Crystal record: In2BP2Sb (I4mm)

This crystal was modelled from In2GaAs2Sb (I4mm; itself made from InAs by substitution) by replacing As by P, then replacing Ga by B.

How was it computed?
Structure relaxed by PBE in our DFT code. Relaxed separately: the machine-learned potential PET-OMat-S.

Computing times, on virtual CPUs of a shared Intel Xeon (Granite Rapids) server
Method | k-points | One run
PBE (our DFT code) | 9×9×9 | 86 s on 1 CPU
SCAN (VASP) | 9×9×9 | not given
PET-OMat-S | n/a | under 1 s on 1 CPU
One run is the wall time to compute the 6-atom cell from scratch, at fixed geometry with those k-points, plus any analysis of its bands, orbitals and charges, which differs between methods.

An atom moved by 1.8 Å as the cell relaxed, so its bonds may not be those that it was built with. A machine-learned potential finds that this structure, once disturbed, distorts and gains at least 245 meV per atom. The density of states is a broadened average over interpolated bands, and can be 20% or more from the value at the Fermi level itself. The formation energy's elemental references include orthorhombic P.

Where are the atoms?
Tetragonal, I4mm (No. 107), with a = 3.989 Å, c = 19.246 Å
B 2a (0, 0, 0.5474)
P 2a (0, 0, 0.9620), 2a (0, 0, 0.6402)
In 2a (0, 0, 0.1062), 2a (0, 0, 0.8089)
Sb 2a (0, 0, 0.4352)

What is known of its stability?
At 0 K, PET-OMat-S finds it unstable, with imaginary vibration at the zone centre (down to 137i cm⁻¹). In PBE it is unstable against its elements.

What does the calculation predict?
Formation energy (eV/atom): PBE gives 0.469, PET-OMat-S gives 0.456
Volume per atom (Å³): PBE gives 25.52, PET-OMat-S gives 26.15
Density of states at E_F (states/eV per atom): PBE gives 0.58

It has no band gap in PBE. Local-orbital LDA in the program CP2K disagrees on the volume per atom, giving 22.77 Å³.